Orthorhombic Ag3PdCu2Sn2 from first principles

Ag3PdCu2Sn2 was modelled from Ag3AuCu2Sn2 (Amm2; itself made from Cu3Sn by substitution) by replacing Au by Pd.

Method
PBEsol: plane-wave DFT (our DFT code), gave the structure
HSE06: hybrid DFT (our DFT code), relaxed for itself
SevenNet-0: machine-learned potential, relaxed for itself

Computing times, on virtual CPUs of a shared AMD EPYC server
Method | k-points | One run
PBEsol (our DFT code) | 8×7×7 | 85 s on 1 CPU
r2SCAN (our DFT code) | 8×7×7 | 2.1 min on 1 CPU
TM (VASP) | 8×7×7 | not given
HSE06 (our DFT code) | 7×6×6 | 78 s on 6 CPUs
HISS (our DFT code) | 7×6×6 | 85 s on 6 CPUs
SevenNet-0 | n/a | under 1 s on 1 CPU
One run is the wall time to compute the 8-atom cell from scratch, at fixed geometry with those k-points, plus any analysis of its bands, orbitals and charges, which differs between methods.

PBEsol: This metal's shear constants change too much with the k-mesh or smearing to give. The resistivity is only the part that phonons cause in a perfect, ordered crystal, by the Boltzmann equation with harmonic phonons and no thermal expansion. In tests, half of 74 compounds measured 1.1 to 2 times r2SCAN's value, or 1.2 to 2.1 times PBEsol's, in part from their defects. A quarter measured more, carbides often several times as much, and a few about a third less than was computed. The mean over directions is the inverse of the mean conductivity, and is near a polycrystal's value. HSE06 tends to make a metal's bands too wide and its moments too large, so a GGA is often nearer to measurement.

Structure
{"space_group": "Amm2 (No. 38)", "abc_angstrom": [4.593, 5.737, 9.927], "angles": [90, 90, 90], "sites": [["Cu", "4e", 0.5, 0.232, 0.0808], ["Ag", "4d", 0, 0.2548, 0.4237], ["Ag", "2a", 0, 0, 0.1638], ["Sn", "2b", 0.5, 0, 0.3354], ["Sn", "2a", 0, 0, 0.6682], ["Pd", "2b", 0.5, 0, 0.8236]]}

Stability
At 0 K, PBEsol finds no imaginary vibration in a supercell of 96 atoms.

Properties
Formation energy (eV/atom): PBEsol gives −0.074, HSE06 gives −0.112, SevenNet-0 gives −0.074
Volume per atom (Å³): PBEsol gives 16.35, HSE06 gives 17.02, SevenNet-0 gives 17.25
Resistivity from phonons at 300 K (mean over directions), in μΩ cm: PBEsol gives 14.6
Bulk modulus (GPa): PBEsol gives 120, SevenNet-0 gives 94

It has no band gap in PBEsol. It has none in HSE06 or HISS either.